Relaxed structures: ZrSi2

In ZrSi2, every Zr atom was replaced by Hf or Ta. Each began in the structure of ZrSi2, and the atoms and the lattice relaxed within its symmetry.

ZrSi2 (I4/mmm), relaxed in PBE (VASP):
{"group": "I4/mmm", "cell": {"a": 3.285, "c": 9.184}, "sites": [["Si", "4e", 0, 0, 0.3106], ["Zr", "2a", 0, 0, 0]]}

ZrSi2 (I4/mmm), relaxed in PBE+SOC (our DFT code):
{"group": "I4/mmm", "cell": {"a": 3.284, "c": 9.187}, "sites": [["Si", "4e", 0, 0, 0.3107], ["Zr", "2a", 0, 0, 0]]}

HfSi2 (I4/mmm), relaxed in PBE (VASP):
{"group": "I4/mmm", "cell": {"a": 3.273, "c": 9.043}, "sites": [["Hf", "2a", 0, 0, 0], ["Si", "4e", 0, 0, 0.3151]]}

TaSi2 (I4/mmm), relaxed in PBE (VASP):
{"group": "I4/mmm", "cell": {"a": 3.284, "c": 8.214}, "sites": [["Si", "4e", 0, 0, 0.3316], ["Ta", "2a", 0, 0, 0]]}

TaSi2 (I4/mmm), relaxed in PBE+SOC (our DFT code):
{"group": "I4/mmm", "cell": {"a": 3.282, "c": 8.212}, "sites": [["Si", "4e", 0, 0, 0.3316], ["Ta", "2a", 0, 0, 0]]}

TaSi2 (I4/mmm), held on the lattice of ZrSi2, relaxed in PBE (VASP):
{"group": "I4/mmm", "cell": {"a": 3.285, "c": 9.184}, "sites": [["Si", "4e", 0, 0, 0.3332], ["Ta", "2a", 0, 0, 0]]}

TaSi2 (I4/mmm), held on the lattice of ZrSi2, relaxed in r2SCAN (our DFT code):
{"group": "I4/mmm", "cell": {"a": 3.269, "c": 9.198}, "sites": [["Si", "4e", 0, 0, 0.3339], ["Ta", "2a", 0, 0, 0]]}
